Relaxed structures: CaSiO3

In CaSiO3, a fraction x of the Si atoms was replaced by Ge. Every composition used one cell of 10 atoms with 2 of these sites, and the atoms and the lattice relaxed.

CaSiO3 (Pm-3m), relaxed in LDA (Quantum ESPRESSO):
{"group": "Pm-3m", "cell": {"a": 3.538}, "sites": [["Ca", "1a", 0, 0, 0], ["O", "3c", 0, 0.5, 0.5], ["Si", "1b", 0.5, 0.5, 0.5]]}

CaSiO3 (Pm-3m), relaxed in HISS (our DFT code):
{"group": "Pm-3m", "cell": {"a": 3.552}, "sites": [["Ca", "1a", 0, 0, 0], ["O", "3c", 0, 0.5, 0.5], ["Si", "1b", 0.5, 0.5, 0.5]]}

Ca2SiGeO6 (Fm-3m), unstable to distortion according to a learned potential, relaxed in PBEsol (our DFT code):
{"group": "Fm-3m", "cell": {"a": 7.306}, "sites": [["Ca", "8c", 0.25, 0.25, 0.25], ["Ge", "4b", 0, 0, 0.5], ["O", "24e", 0, 0, 0.2438], ["Si", "4a", 0, 0, 0]]}

Ca2SiGeO6 (Fm-3m), unstable to distortion according to a learned potential, relaxed in LDA (Quantum ESPRESSO):
{"group": "Fm-3m", "cell": {"a": 7.238}, "sites": [["Ca", "8c", 0.25, 0.25, 0.25], ["Ge", "4b", 0, 0, 0.5], ["O", "24e", 0, 0, 0.2438], ["Si", "4a", 0, 0, 0]]}

Ca2SiGeO6 (Fm-3m), unstable to distortion according to a learned potential, relaxed in HISS (our DFT code):
{"group": "Fm-3m", "cell": {"a": 7.26}, "sites": [["Ca", "8c", 0.25, 0.25, 0.25], ["Ge", "4b", 0, 0, 0.5], ["O", "24e", 0, 0, 0.2441], ["Si", "4a", 0, 0, 0]]}

CaGeO3 (Pm-3m), relaxed in HSE06 (our DFT code):
{"group": "Pm-3m", "cell": {"a": 3.731}, "sites": [["Ca", "1a", 0, 0, 0], ["Ge", "1b", 0.5, 0.5, 0.5], ["O", "3c", 0, 0.5, 0.5]]}

CaGeO3 (Pm-3m), relaxed in PBEsol (our DFT code):
{"group": "Pm-3m", "cell": {"a": 3.738}, "sites": [["Ca", "1a", 0, 0, 0], ["Ge", "1b", 0.5, 0.5, 0.5], ["O", "3c", 0, 0.5, 0.5]]}

CaGeO3 (Pm-3m), relaxed in LDA (Quantum ESPRESSO):
{"group": "Pm-3m", "cell": {"a": 3.703}, "sites": [["Ca", "1a", 0, 0, 0], ["Ge", "1b", 0.5, 0.5, 0.5], ["O", "3c", 0, 0.5, 0.5]]}

CaGeO3 (Pm-3m), relaxed in HISS (our DFT code):
{"group": "Pm-3m", "cell": {"a": 3.71}, "sites": [["Ca", "1a", 0, 0, 0], ["Ge", "1b", 0.5, 0.5, 0.5], ["O", "3c", 0, 0.5, 0.5]]}
